MgHfTiAg (P4mm)

MgHfTiAg was derived from MgHfZrAg (P4mm) by replacing Zr by Ti.

We optimised the atoms and lattice with plane-wave r2SCAN in VASP, keeping the symmetry. We then ran the hybrid HSE06 (our DFT code) and RPA@r2SCAN (VASP) on the result. For comparison we relaxed it with PBEsol (VASP).

Computing times, on virtual CPUs of a shared AMD EPYC server
Method | k-points | One run
r2SCAN (VASP) | 11×11×4 | not given
PBEsol (VASP) | 11×11×4 | not given
TM (VASP) | 11×11×4 | not given
revTPSS (VASP) | 11×11×4 | not given
HSE06 (our DFT code) | 9×9×3 | 66 s on 2 CPUs
RPA@r2SCAN (VASP) | n/a | not given
PBEsol+DMFT (w2dynamics) | 18×18×6 | not given
One run is the wall time to compute the 4-atom cell from scratch, at fixed geometry with those k-points, plus any analysis of its bands, orbitals and charges, which differs between methods. The RPA's time for a cell covers about twenty starts of its program, on the primitive cell and several k-meshes, which count as one run. DMFT's k-points and times are for primitive cells, which can have fewer atoms, and one run covers its bands and all the iterations of its loop.

The RPA's numerical error is about 5 meV per atom in a crystal with a clear gap and 15 in one without, or at times three times that, so it doesn't resolve smaller differences. Optical values are for the mean permittivity over polarisations, from direct transitions, broadened by 0.1 eV or more, and lack excitons, local fields and phonons. They have a k-mesh of their own (28×28×10), which can leave them a few per cent off. Free electrons have Gaussian fillings of 0.2 eV here, and an assumed damping of 0.1 eV. In tests on known metals, the reflectance of orange or red light was typically 5 points off, but up to 30 in coloured ones such as copper and gold. In tests on known crystals, the index and extinction at 193 nm were typically 0.1 off, and at times 0.6. The Fermi velocity is from interpolated bands, which at times puts it 10 to 20% too low. HSE06 tends to make a metal's bands too wide and its moments too large, so a GGA is often nearer to measurement. The density of states is a broadened average over interpolated bands, and can be 20% or more from the value at the Fermi level itself.

The crystal is tetragonal (P4mm). Its primitive cell in extended XYZ format, in Å:
4
Lattice="3.0854 0 0 0 3.0854 0 0 0 8.0819" pbc="T T T"
Mg 0 0 7.975
Ti 1.543 1.543 5.738
Ag 1.543 1.543 1.715
Hf 0 0 3.789

Property | Method and value
Formation energy (eV/atom) | r2SCAN gives −0.062, PBEsol gives −0.075, RPA@r2SCAN gives −0.061
Volume per atom (Å³) | r2SCAN gives 19.23, PBEsol gives 18.80
Reflectance at 589 nm (%) | r2SCAN gives 59.1, PBEsol gives 60.5
Refractive index at 589 nm | r2SCAN gives 3.07, PBEsol gives 3.02
Extinction coefficient at 193 nm | r2SCAN gives 2.10, PBEsol gives 2.04
Density of states at E_F (states/eV per atom) | r2SCAN gives 0.46, HSE06 gives 0.27, PBEsol gives 0.56
Highest phonon at Γ (cm⁻¹) | PBEsol gives 253
Mean Fermi velocity (10⁵ m/s) | r2SCAN gives 4.1, HSE06 gives 5.9, PBEsol gives 3.6

It has no band gap in r2SCAN, and the states at the Fermi level are mainly Ti d and Hf d. It has none in HSE06 either. Dynamical mean-field theory (PBEsol+DMFT in w2dynamics; U = 3.7 eV and J = 0.57 eV on Ti d) describes the paramagnet at 600 K. Such results depend on U and J. The paramagnet is a Fermi liquid. It has a mass enhancement of 1.1 and no large unscreened d moment.

At 0 K, PBEsol finds no imaginary vibration at the zone centre.